Relaxed structures: PdTa2S3Se3

In a sheet of PdTa2S3Se3, one Se atom in 9 (site 1 of 3) was replaced by P or Bi. All runs used one cell of 27 atoms, in which the atoms and the in-plane lattice relaxed.

A sheet of PdTa2S3Se3, relaxed in PBE:
27
Lattice="1.7467 -9.8622 0 8.3654 6.5674 0 0 0 16.5439" pbc="T T F"
S 2.666 -6.309 6.515
S 2.084 -3.021 6.515
S 1.502 0.266 6.515
Se 5.646 -5.781 6.778
Se 8.16 -3.641 6.816
Se 5.064 -2.494 6.778
Se 7.578 -0.353 6.816
Se 4.481 0.794 6.778
Se 6.996 2.934 6.816
Ta 4.204 -7.732 7.841
Ta 3.621 -4.444 7.841
Ta 3.039 -1.157 7.841
Pd 1.164 -6.575 8.295
Pd 0.582 -3.288 8.295
Pd -0.001 0 8.295
Ta 7.048 -2.142 8.668
Ta 6.465 1.145 8.668
Ta 5.883 4.432 8.668
S 5.661 -4.083 9.423
S 5.079 -0.796 9.423
S 4.497 2.492 9.423
Se 3.168 -6.22 9.727
Se 2.586 -2.933 9.727
Se 2.004 0.355 9.727
S 8.555 -3.571 10.043
S 7.973 -0.283 10.043
S 7.39 3.004 10.043

A sheet of PdTa2S3Se3, relaxed in r2SCAN:
27
Lattice="1.7444 -9.8494 0 8.3584 6.5595 0 0 0 16.5439" pbc="T T F"
S 2.661 -6.301 6.53
S 2.08 -3.018 6.53
S 1.498 0.265 6.53
Se 5.638 -5.774 6.785
Se 8.159 -3.634 6.838
Se 5.057 -2.49 6.785
Se 7.577 -0.351 6.838
Se 4.475 0.793 6.785
Se 6.996 2.932 6.838
Ta 4.212 -7.719 7.834
Ta 3.63 -4.436 7.834
Ta 3.049 -1.153 7.834
Pd 1.162 -6.566 8.294
Pd 0.581 -3.283 8.294
Pd 0 0 8.294
Ta 7.029 -2.141 8.669
Ta 6.448 1.142 8.669
Ta 5.866 4.425 8.669
S 5.655 -4.078 9.43
S 5.074 -0.794 9.43
S 4.492 2.489 9.43
Se 3.162 -6.212 9.702
Se 2.581 -2.929 9.702
Se 1.999 0.354 9.702
S 8.547 -3.565 10.024
S 7.966 -0.282 10.024
S 7.384 3.001 10.024

P substituting for Se (site 1 of 3) in a sheet of PdTa2S3Se3, 1 in 9, relaxed in PBE:
27
Lattice="1.7351 -9.7971 0 8.3422 6.5297 0 0 0 16.5439" pbc="T T F"
S 2.666 -6.261 6.475
S 2.008 -3.013 6.534
S 1.51 0.264 6.475
Se 5.046 -2.474 6.744
Se 5.671 -5.748 6.77
Se 8.143 -3.656 6.813
Se 7.549 -0.301 6.813
Se 4.508 0.815 6.77
P 6.94 2.913 6.909
Ta 4.203 -7.676 7.804
Ta 3.605 -4.407 7.819
Ta 3.029 -1.154 7.819
Pd 1.176 -6.521 8.268
Pd 0.021 -0.003 8.268
Pd 8.831 3.248 8.328
Ta 7.024 -2.124 8.659
Ta 6.424 1.176 8.714
Ta 5.859 4.368 8.714
S 5.627 -4.044 9.417
S 5.052 -0.801 9.417
S 4.436 2.47 9.461
Se 3.17 -6.173 9.708
Se 2.601 -2.907 9.727
Se 2.013 0.355 9.708
S 8.559 -3.527 10.03
S 7.984 -0.279 10.03
S 7.349 2.986 10.124

P substituting for Se (site 1 of 3) in a sheet of PdTa2S3Se3, 1 in 9, relaxed in r2SCAN:
27
Lattice="1.7336 -9.7882 0 8.3399 6.5247 0 0 0 16.5439" pbc="T T F"
S 2.662 -6.255 6.495
S 1.508 0.263 6.495
S 2.01 -3.009 6.551
Se 5.663 -5.742 6.777
Se 8.146 -3.645 6.833
Se 5.044 -2.472 6.753
Se 7.554 -0.305 6.833
Se 4.502 0.812 6.777
P 6.951 2.914 6.93
Ta 4.214 -7.666 7.799
Ta 3.616 -4.4 7.815
Ta 3.041 -1.151 7.815
Pd 1.173 -6.518 8.268
Pd 0.019 -0.001 8.268
Pd 8.827 3.246 8.328
Ta 7.007 -2.124 8.662
Ta 6.412 1.175 8.709
Ta 5.848 4.361 8.709
S 5.624 -4.041 9.422
S 5.05 -0.799 9.422
S 4.437 2.468 9.463
Se 3.163 -6.169 9.683
Se 2.6 -2.905 9.704
Se 2.008 0.354 9.683
S 8.552 -3.525 10.011
S 7.977 -0.278 10.011
S 7.345 2.983 10.102

Bi substituting for Se (site 1 of 3) in a sheet of PdTa2S3Se3, 1 in 9, relaxed in PBE:
27
Lattice="1.7406 -9.8278 0 8.361 6.5489 0 0 0 16.5439" pbc="T T F"
Bi 7.022 2.933 6.384
S 2.659 -6.278 6.518
S 2.085 -3.009 6.505
S 1.502 0.257 6.518
Se 5.649 -5.763 6.796
Se 8.163 -3.679 6.808
Se 5.058 -2.483 6.813
Se 7.563 -0.293 6.808
Se 4.486 0.801 6.796
Ta 4.19 -7.705 7.836
Ta 3.608 -4.413 7.866
Ta 3.033 -1.169 7.866
Pd 0.591 -3.274 8.293
Pd 9.515 0.016 8.3
Pd 8.361 6.528 8.3
Ta 7.047 -2.131 8.682
Ta 6.424 1.129 8.731
Ta 5.841 4.422 8.731
S 4.467 2.48 9.442
S 5.65 -4.054 9.468
S 5.075 -0.804 9.468
Se 3.155 -6.197 9.735
Se 1.996 0.352 9.735
Se 2.641 -2.911 9.772
S 7.382 2.997 10.019
S 8.547 -3.542 10.063
S 7.971 -0.29 10.063

Bi substituting for Se (site 1 of 3) in a sheet of PdTa2S3Se3, 1 in 9, relaxed in r2SCAN:
27
Lattice="1.7397 -9.8229 0 8.369 6.5477 0 0 0 16.5439" pbc="T T F"
Bi 7.041 2.936 6.417
S 2.657 -6.275 6.538
S 2.101 -3.005 6.514
S 1.501 0.257 6.538
Se 5.649 -5.758 6.806
Se 8.168 -3.67 6.835
Se 5.064 -2.48 6.826
Se 7.571 -0.297 6.835
Se 4.487 0.799 6.806
Ta 4.205 -7.698 7.83
Ta 3.624 -4.407 7.862
Ta 3.05 -1.165 7.862
Pd 0.599 -3.271 8.274
Pd 9.52 0.017 8.298
Pd 8.367 6.528 8.298
Ta 7.034 -2.131 8.69
Ta 6.411 1.127 8.731
Ta 5.828 4.418 8.731
S 5.65 -4.053 9.477
S 5.074 -0.802 9.477
S 4.468 2.48 9.45
Se 3.152 -6.194 9.707
Se 2.647 -2.908 9.743
Se 1.993 0.351 9.707
S 8.552 -3.541 10.043
S 7.976 -0.286 10.043
S 7.394 2.998 9.979
